Crystal record: Mn4C2AsCl (P-6m2)

Mn4C2AsCl was built from Co4C2AsCl (P-6m2; itself made from Ti2CS by substitution) by replacing Co by Mn.

How was it computed?
Structure relaxed by r2SCAN in the program VASP. Relaxed separately: PBEsol (Quantum ESPRESSO) and the machine-learned potential SevenNet-0.

Computing times, on virtual CPUs of a shared Intel Xeon server
Method | k-points | One run
r2SCAN (VASP) | 15×15×4 | not given
r2SCAN (GPAW) | 15×15×4 | 5.5 min on 8 CPUs
PBEsol (Quantum ESPRESSO) | 15×15×4 | not given
LAK (VASP) | 15×15×4 | not given
SevenNet-0 | n/a | under 1 s on 1 CPU
One run is the wall time to compute the 8-atom cell from scratch, at fixed geometry with those k-points, plus any analysis of its bands, orbitals and charges, which differs between methods.

A machine-learned potential finds that this structure, once disturbed, distorts and gains at least 34 meV per atom. r2SCAN tends to overstate a metal's moments. The formation energy's elemental references include diamond-cubic C and antiferromagnetic fcc Mn. The density of states is a broadened average over interpolated bands, and can be 20% or more from the value at the Fermi level itself. Bulk Mn4C2AsCl was computed with parallel spins. At its relaxed geometry under PBEsol, the lower of two antiparallel starts ends within 15 meV per magnetic atom, so the true order is left open. That test may not hold for r2SCAN, which finds much larger moments.

What does the calculation predict?
Property | Method and value
Formation energy (eV/atom) | r2SCAN gives −0.196, PBEsol gives −0.135, SevenNet-0 gives −0.037
Spin moment per atom (μB) | r2SCAN gives 1.36, PBEsol gives 1.05
Volume per atom (Å³) | r2SCAN gives 12.18, PBEsol gives 11.25, SevenNet-0 gives 11.25
Density of states at E_F (states/eV per atom) | r2SCAN gives 0.35, PBEsol gives 0.68

It has no band gap in r2SCAN, and the states at the Fermi level are mainly Mn d.

What is known of its stability?
At 0 K, SevenNet-0 finds it unstable, with imaginary vibration at the zone centre (down to 79i cm⁻¹).

Where are the atoms?
The crystal is hexagonal, P-6m2 (No. 187), with a = 3.137 Å, c = 11.439 Å. Its sites are C 2g (0, 0, 0.2583); Cl 1e (2/3, 1/3, 0); Mn 2h (1/3, 2/3, 0.1761), 2i (2/3, 1/3, 0.3433); As 1d (1/3, 2/3, 1/2).